Computed properties of AgNiIn2 (Pmm2)

This crystal was built from AgCuIn2 (Pmm2; itself made from Ag by substitution) by replacing Cu by Ni.

How was it computed?
Structure relaxed by PBEsol in the program VASP. Relaxed separately: the machine-learned potential MACE-MPA-0.

Computing times, on virtual CPUs of a shared server
Method | k-points | One run
PBEsol (VASP) | 8×6×6 | 2.7 min on 2 CPUs
MACE-MPA-0 | n/a | under 1 s on 1 CPU
One run is the wall time to compute the 8-atom cell from scratch, at fixed geometry with those k-points, plus any analysis of its bands, orbitals and charges, which differs between methods.

A machine-learned potential finds that this structure, once disturbed, distorts and gains at least 43 meV per atom. The density of states is a broadened average over interpolated bands, and can be 20% or more from the value at the Fermi level itself. The properties listed below are for a state with no moment on Ni.

Where are the atoms?
The crystal is orthorhombic (Pmm2). Its primitive cell in POSCAR format:
AgNiIn2
1.0
4.3506 0 0
0 5.7486 0
0 0 5.6801
Ni Ag In
2 2 4
Direct
0.5 0.5 0.7199
0 0 0.2958
0 0.757 0.8342
0 0.243 0.8342
0.5 0.7493 0.1404
0 0.5 0.422
0.5 0.2507 0.1404
0.5 0 0.6129

What is known of its stability?
At 0 K, MACE-MPA-0 finds it unstable, with imaginary vibration in a supercell of 64 atoms (down to 37i cm⁻¹). In PBEsol it is unstable against its elements.

What does the calculation predict?
Property | Method and value
Formation energy (eV/atom) | PBEsol gives 0.028, MACE-MPA-0 gives 0.055
Volume per atom (Å³) | PBEsol gives 17.76, MACE-MPA-0 gives 18.95
Bulk modulus (GPa) | MACE-MPA-0 gives 66
Density of states at E_F (states/eV per atom) | PBEsol gives 0.36

It has no band gap in PBEsol.